Monoclinic LiScNbS4 from first principles

The starting structure is that of LiZr2S4 (P2/m), with Zr replaced by equal parts of Sc and Nb in one ordered arrangement.

VASP relaxed the cell in PBEsol, with PBE PAW potentials (Li_sv, S, Sc_sv, Nb_sv), a 520 eV cutoff, Gaussian smearing of 0.1 eV. A copy was also relaxed with the machine-learned potential SevenNet-l3i5.

Computing times, on virtual CPUs of a shared server
Method | k-points | One run
PBEsol (VASP) | 6×10×6 | 2.4 min on 2 CPUs
SevenNet-l3i5 | n/a | under 1 s on 1 CPU
One run is the wall time to compute the 7-atom cell from scratch, at fixed geometry with those k-points, plus any analysis of its bands, orbitals and charges, which differs between methods.

A machine-learned potential finds that this structure, once disturbed, distorts and gains at least 5 meV per atom. The density of states is a broadened average over interpolated bands, and can be 20% or more from the value at the Fermi level itself. The formation energy's elemental references include the S8 molecule.

data_LiScNbS4
_symmetry_space_group_name_H-M 'P2/m'
_symmetry_Int_Tables_number 10
_cell_length_a 6.083
_cell_length_b 3.471
_cell_length_c 6.367
_cell_angle_alpha 90
_cell_angle_beta 106.63
_cell_angle_gamma 90
loop_
_atom_site_label
_atom_site_fract_x
_atom_site_fract_y
_atom_site_fract_z
Li1 0.5 0 0.5
S1 0.2352 0.5 0.2453
S2 0.7541 0 0.242
Sc1 0.5 0.5 0
Nb1 0 0 0

Property | PBEsol | SevenNet-l3i5
Formation energy (eV/atom) | −1.427 | −1.368
Volume per atom (Å³) | 18.40 | 19.54
Bulk modulus (GPa) | n/a | 41
Density of states at E_F (states/eV per atom) | 0.31 | n/a

It has no band gap in PBEsol, and the states at the Fermi level are mainly Nb d and S p.

At 0 K, SevenNet-l3i5 finds it unstable, with imaginary vibration in a supercell of 56 atoms (down to 53i cm⁻¹).